Computed properties of U2AsPS2 (P4/nmm)

U2AsPS2 was derived from UAsS (P4/nmm) by making a 1 + 1 superlattice of As and P (001) planes.

Method
The geometry is from PBEsol (our DFT code, 420 eV cutoff) under symmetry constraints. Single-point runs followed with the hybrid HSE06 (our DFT code).

Computing times, on virtual CPUs of a shared AMD EPYC server
Method | k-points | One run
PBEsol (our DFT code) | 8×8×2 | 2.2 min on 2 CPUs
r2SCAN (VASP) | 8×8×2 | not given
OFR2 (VASP) | 8×8×2 | not given
HSE06 (our DFT code) | 8×8×2 | 11 min on 16 CPUs
One run is the wall time to compute the 12-atom cell from scratch, at fixed geometry with those k-points, plus any analysis of its bands, orbitals and charges, which differs between methods.

The formation energy's elemental references include orthorhombic P and the S8 molecule. In compounds of U, Np and Pu the orbital moment opposes the spin and is usually the larger, so a spin moment doesn't compare with a measured moment. Several 5f metals to which DFT gives moments, such as δ-Pu and UAl2, really have no magnetic order. Spin-orbit coupling is strong in a 5f shell, and a method leaves it out unless its name or settings say otherwise. PBEsol: Without a Hubbard U, the 5f levels lie too near the Fermi level, and PBEsol's volumes for magnetic 5f compounds are typically 4 to 5% below the measured ones. HSE06: A partly filled 5f shell can settle in one of several states, which need not be the lowest, nor the same in every cell. HSE06 tends to make a metal's bands too wide and its moments too large, so a GGA is often nearer to measurement. Bulk U2AsPS2 (1 + 1 superlattice) was computed with parallel spins. At its relaxed geometry under PBEsol, the lower of two antiparallel starts ends about 70 meV per magnetic atom higher, and no other order was tried. The k-mesh alone can make changes of about 3% in the density of states, so its trend here is hardly resolved.

Properties
Formation energy (eV/atom): PBEsol gives −1.160
Spin moment per atom (μB): PBEsol gives 0.69, HSE06 gives 0.80
Volume per atom (Å³): PBEsol gives 18.45

It has no band gap in PBEsol, and the states at the Fermi level are mainly U f. It has none in HSE06 either. r2SCAN in the program VASP disagrees on the volume per atom, giving 20.60 Å³.

Stability
At 0 K, PBEsol finds no imaginary vibration at the zone centre, though the machine-learned potential PET-OMat-S finds it unstable, with imaginary vibration in a supercell of 48 atoms (down to 46i cm⁻¹).

Structure
The crystal is tetragonal, P4/nmm (No. 129, origin choice 1), with a = 3.759 Å, c = 15.672 Å. Its sites are S 2c (0, 1/2, 0.1763), 2c (1/2, 0, 0.3163); P 2a (0, 0, 0); As 2b (0, 0, 1/2); U 2c (0, 1/2, 0.3508), 2c (1/2, 0, 0.1389).